Relaxed structures: In4Ga3AlSe8

In In4Ga3AlSe8, one In atom in 8 was replaced by Zn, Cd or Hg. All runs used one cell of 32 atoms, in which the atoms and the lattice relaxed.

In4Ga3AlSe8 (P-42m), relaxed in r2SCAN+rVV10:
{"group": "P-42m", "cell": {"a": 8.157, "c": 6.039}, "sites": [["Al", "1c", 0, 0, 0.5], ["Ga", "1a", 0, 0, 0], ["Ga", "1b", 0.5, 0.5, 0.5], ["Ga", "1d", 0.5, 0.5, 0], ["In", "4m", 0, 0.5, 0.25], ["Se", "4n", 0.1619, 0.1619, 0.7475], ["Se", "4n", 0.3372, 0.3372, 0.25]]}

Zn substituting for In in In4Ga3AlSe8 (P-42m), 1 in 8, relaxed in r2SCAN:
32
Lattice="-0.1517 8.3161 6.2429 0.1244 -8.278 6.1927 8.193 -0.1186 6.2" pbc="T T T"
Al 0.073 -0.099 3.074
In 0.109 -4.09 4.633
Se 2.842 -2.891 4.637
Se 1.245 1.315 4.664
Zn 3.681 0.837 4.889
Ga 4.071 -4.262 6.189
In 4.282 -0.337 7.144
In 0.129 -4.212 7.746
Se 5.398 -2.866 7.697
Se 1.359 -1.34 7.747
Se 6.975 1.071 7.709
Se 2.648 2.846 7.741
Se 2.804 -5.506 7.798
In -0.038 4.147 7.777
Se 1.328 6.973 7.828
Ga 3.994 -4.053 9.296
Al 0.073 -0.038 9.307
Ga 3.953 4.059 9.351
In 3.991 0.113 10.033
Se 6.882 -1.439 10.809
Se 1.41 1.277 10.828
In 8.067 4.123 10.848
Se 5.265 -5.393 10.884
Se 2.795 -2.64 10.856
Se 5.244 2.702 10.897
Se 6.851 6.842 10.875
Ga 4.002 -4.003 12.435
Ga 8.164 -0.198 12.425
Ga 0.143 -0.047 12.423
Se 5.414 -2.829 14.03
Se 6.831 1.065 14.008
In 4.402 -0.463 15.142

Zn substituting for In in In4Ga3AlSe8 (P-42m), 1 in 8, relaxed in PBEsol:
32
Lattice="-0.1019 8.1385 6.209 0.0794 -8.0983 6.1552 8.0228 -0.0706 6.1671" pbc="T T T"
Al 0.042 -0.085 3.06
In 0.122 -4.039 4.595
Se 2.771 -2.77 4.617
Se 1.209 1.35 4.634
Zn 3.622 0.816 4.853
In 4.134 -0.293 7.12
In 0.097 -4.115 7.702
Se 5.33 -2.783 7.664
Se 1.332 -1.321 7.713
Se 6.769 1.152 7.681
Se 2.637 2.726 7.709
In -0.015 4.038 7.73
Se 2.733 -5.456 7.752
Se 1.357 6.804 7.778
Ga 3.917 -3.98 9.245
Al 0.045 0.004 9.267
Ga 3.934 3.988 9.3
In 4.002 0.074 9.989
Se 5.219 -5.301 10.821
Se 2.703 -2.554 10.797
Se 6.669 -1.384 10.761
Se 1.415 1.311 10.777
Se 5.235 2.625 10.839
In 7.922 4.11 10.78
Se 6.662 6.768 10.828
Ga 0.114 -0.006 12.35
Ga 3.934 -3.923 12.367
Ga 7.966 -0.12 12.362
Ga 3.892 3.967 12.367
Se 5.342 -2.713 13.937
Se 6.633 1.163 13.926
In 4.196 -0.364 14.968

Zn substituting for In in In4Ga3AlSe8 (P-42m), 1 in 8, relaxed in r2SCAN+rVV10:
32
Lattice="-0.0846 8.1783 6.209 0.0706 -8.1469 6.1672 8.0753 -0.062 6.1788" pbc="T T T"
Al 0.047 -0.064 3.065
In 0.109 -4.067 4.611
Se 2.782 -2.812 4.628
Se 1.238 1.329 4.642
Zn 3.676 0.772 4.875
In 4.145 -0.28 7.18
In 0.099 -4.137 7.717
Se 5.336 -2.805 7.67
Se 1.322 -1.314 7.713
Se 6.833 1.165 7.692
Se 2.667 2.773 7.712
In -0.009 4.07 7.74
Se 2.763 -5.473 7.752
Se 1.364 6.861 7.78
Ga 3.953 -4.02 9.254
Al 0.047 -0.004 9.273
Ga 3.964 4.017 9.302
In 4.035 0.077 10.044
Se 5.235 -5.342 10.836
Se 2.746 -2.596 10.804
Se 6.729 -1.354 10.773
Se 1.416 1.293 10.784
Se 5.265 2.654 10.836
In 7.997 4.126 10.803
Se 6.753 6.811 10.837
Ga 3.965 -3.956 12.375
Ga 8.024 -0.101 12.375
Ga 0.119 -0.012 12.36
Ga 3.931 3.987 12.372
Se 5.35 -2.732 13.946
Se 6.692 1.162 13.947
In 4.223 -0.363 14.958

Cd substituting for In in In4Ga3AlSe8 (P-42m), 1 in 8, relaxed in r2SCAN:
32
Lattice="-0.0026 8.1507 6.2532 0.0026 -8.1507 6.2532 8.153 -0.0026 6.2532" pbc="T T T"
Al 0.083 0 3.143
In 0.001 -4.075 4.693
Se 2.827 -2.637 4.706
Se 1.426 1.249 4.696
In -0.001 4.075 4.691
Cd 4.076 -0.001 5.142
Ga 4.072 -4.037 6.265
Ga 0.034 0.007 6.266
Ga 8.119 -0.009 6.266
Ga 4.081 4.035 6.265
Se 2.781 -5.436 7.795
In 0.001 -4.075 7.794
In -0.001 4.075 7.79
Se 1.357 6.862 7.811
Se 5.379 -2.807 7.878
Se 1.261 -1.293 7.89
In 4.076 -0.001 7.867
Se 6.892 1.29 7.89
Se 2.774 2.805 7.878
Ga 4.078 -4.159 9.395
Ga 4.075 4.157 9.395
In 4.076 -0.001 10.686
Se 2.805 -2.802 10.939
Se 6.884 -1.268 10.925
Se 1.269 1.266 10.925
Se 5.348 2.8 10.939
Se 6.724 6.9 10.949
Se 5.329 -5.516 10.959
In 4.076 -0.001 13.54
Se 5.375 -2.717 14.048
Se 6.794 1.286 14.064
Al 8.07 -0.003 15.649

Cd substituting for In in In4Ga3AlSe8 (P-42m), 1 in 8, relaxed in PBEsol:
32
Lattice="-0.0016 8.0614 6.0653 0.0016 -8.0614 6.0653 8.0634 -0.0016 6.0653" pbc="T T T"
Al 0.049 0.002 3.035
Se 2.724 -2.6 4.544
Se 1.416 1.305 4.533
In 0.001 -4.031 4.557
Cd 4.032 -0.001 4.573
In -0.001 4.031 4.554
Ga 4.029 -3.975 6.063
Ga 0.051 0.004 6.063
Ga 8.013 -0.006 6.063
Ga 4.034 3.973 6.063
Se 2.679 -5.339 7.543
In 0.001 -4.031 7.588
Se 5.383 -2.721 7.624
Se 1.302 -1.344 7.633
In 4.032 -0.001 7.584
Se 6.761 1.343 7.633
Se 2.681 2.72 7.624
In -0.001 4.031 7.583
Se 1.302 6.716 7.561
Ga 4.032 -4.084 9.1
Ga 4.031 4.083 9.1
Se 5.341 -5.463 10.61
Se 2.718 -2.742 10.616
Se 6.778 -1.31 10.601
In 4.032 -0.001 10.595
Se 1.285 1.309 10.601
Se 5.346 2.741 10.616
Se 6.646 6.754 10.598
Se 5.386 -2.723 13.608
In 4.032 -0.001 13.617
Se 6.76 1.344 13.626
Al 8.014 -0.003 15.166

Cd substituting for In in In4Ga3AlSe8 (P-42m), 1 in 8, relaxed in r2SCAN+rVV10:
32
Lattice="-0.0026 8.0778 6.1794 0.0026 -8.0778 6.1794 8.0784 -0.0026 6.1794" pbc="T T T"
Al 0.073 -0.001 3.102
In 0.001 -4.039 4.633
Se 2.772 -2.604 4.637
Se 1.423 1.267 4.627
In -0.001 4.039 4.631
Cd 4.039 -0.001 5.05
Ga 4.027 -3.993 6.188
Ga 0.042 0.015 6.188
Ga 8.037 -0.017 6.188
Ga 4.051 3.99 6.188
Se 2.72 -5.381 7.702
In 0.001 -4.039 7.697
In -0.001 4.039 7.693
Se 1.337 6.765 7.718
Se 5.353 -2.764 7.779
Se 1.267 -1.306 7.79
In 4.039 -0.001 7.783
Se 6.811 1.303 7.79
Se 2.725 2.761 7.779
Ga 4.038 -4.112 9.281
Ga 4.04 4.11 9.281
In 4.039 -0.001 10.604
Se 5.309 -5.477 10.816
Se 2.759 -2.764 10.817
Se 6.807 -1.278 10.802
Se 1.271 1.275 10.802
Se 5.32 2.761 10.817
Se 6.653 6.809 10.807
In 4.039 -0.001 13.464
Se 5.361 -2.7 13.882
Se 6.739 1.31 13.897
Al 8.006 -0.002 15.461

Hg substituting for In in In4Ga3AlSe8 (P-42m), 1 in 8, relaxed in r2SCAN:
32
Lattice="0.0007 8.2472 6.0875 -0.0007 -8.2472 6.0875 8.2446 0.0007 6.0875" pbc="T T T"
Se 1.215 1.384 4.546
In 0 -4.124 4.565
Se 2.727 -2.901 4.561
Hg 4.122 0 4.59
In 0 4.124 4.567
Se 5.437 -2.787 7.548
Se 2.808 2.788 7.548
In 0 -4.124 7.608
Se 1.327 -1.308 7.569
In 4.122 0 7.583
Se 6.917 1.308 7.569
In 0 4.124 7.609
Se 2.805 -5.455 7.67
Se 1.325 6.938 7.678
Ga 4.155 -4.076 9.133
Al 0.043 -0.026 9.133
Al 8.201 0.027 9.133
Ga 4.09 4.076 9.133
Se 5.517 -5.345 10.649
Se 6.905 -1.328 10.638
Se 1.34 1.329 10.638
Se 7.03 6.864 10.634
Se 2.79 -2.774 10.653
In 4.122 0 10.659
Se 5.454 2.774 10.653
Ga 4.156 -4.08 12.17
Ga 0.04 -0.031 12.169
Ga 8.205 0.032 12.169
Ga 4.088 4.081 12.17
In 4.122 0 13.732
Se 5.438 -2.791 13.757
Se 6.92 1.31 13.765

Hg substituting for In in In4Ga3AlSe8 (P-42m), 1 in 8, relaxed in PBEsol:
32
Lattice="-0.0006 8.0917 6.049 0.0006 -8.0917 6.049 8.0898 -0.0006 6.049" pbc="T T T"
In 0 -4.046 4.537
Se 2.667 -2.76 4.531
Se 1.277 1.37 4.518
In 0 4.046 4.538
Hg 4.045 0 4.563
Ga 4.019 -4.064 6.042
Se 5.379 -2.71 7.526
Se 1.328 -1.328 7.542
In 4.045 0 7.519
Se 6.762 1.328 7.542
Se 2.711 2.71 7.526
Se 2.711 -5.379 7.595
In 0 -4.046 7.561
In 0 4.046 7.559
Se 1.325 6.764 7.606
Ga 4.071 -4.024 9.076
Al 0.022 -0.021 9.076
Al 8.068 0.021 9.076
Ga 4.019 4.023 9.076
Se 5.424 -5.333 10.58
Se 2.705 -2.708 10.585
Se 6.759 -1.338 10.571
In 4.045 0 10.594
Se 1.331 1.337 10.571
Se 5.385 2.708 10.585
Se 6.812 6.721 10.567
Ga 4.071 -4.028 12.091
Ga 0.017 -0.024 12.091
Ga 8.073 0.024 12.091
Se 5.38 -2.714 13.644
In 4.045 0 13.672
Se 6.764 1.327 13.654

Hg substituting for In in In4Ga3AlSe8 (P-42m), 1 in 8, relaxed in r2SCAN+rVV10:
32
Lattice="0.0003 8.1532 6.037 -0.0003 -8.1532 6.037 8.1509 0.0003 6.037" pbc="T T T"
In 0 -4.077 4.526
Se 2.686 -2.831 4.521
Se 1.238 1.379 4.507
In 0 4.077 4.527
Hg 4.075 0 4.563
In 0 -4.077 7.544
Se 5.396 -2.739 7.495
Se 1.329 -1.315 7.515
In 4.075 0 7.519
Se 6.822 1.315 7.515
Se 2.755 2.74 7.495
In 0 4.077 7.543
Se 2.753 -5.409 7.593
Se 1.325 6.837 7.603
Ga 4.105 -4.04 9.057
Al 0.034 -0.023 9.057
Al 8.117 0.024 9.057
Ga 4.046 4.04 9.057
Se 6.817 -1.333 10.55
Se 1.334 1.333 10.55
Se 6.913 6.775 10.544
Se 5.464 -5.322 10.558
Se 2.74 -2.734 10.564
In 4.075 0 10.577
Se 5.411 2.734 10.564
Ga 4.106 -4.045 12.067
Ga 0.029 -0.028 12.067
Ga 8.122 0.028 12.067
Ga 4.045 4.045 12.067
Se 5.398 -2.744 13.63
In 4.075 0 13.64
Se 6.826 1.316 13.64
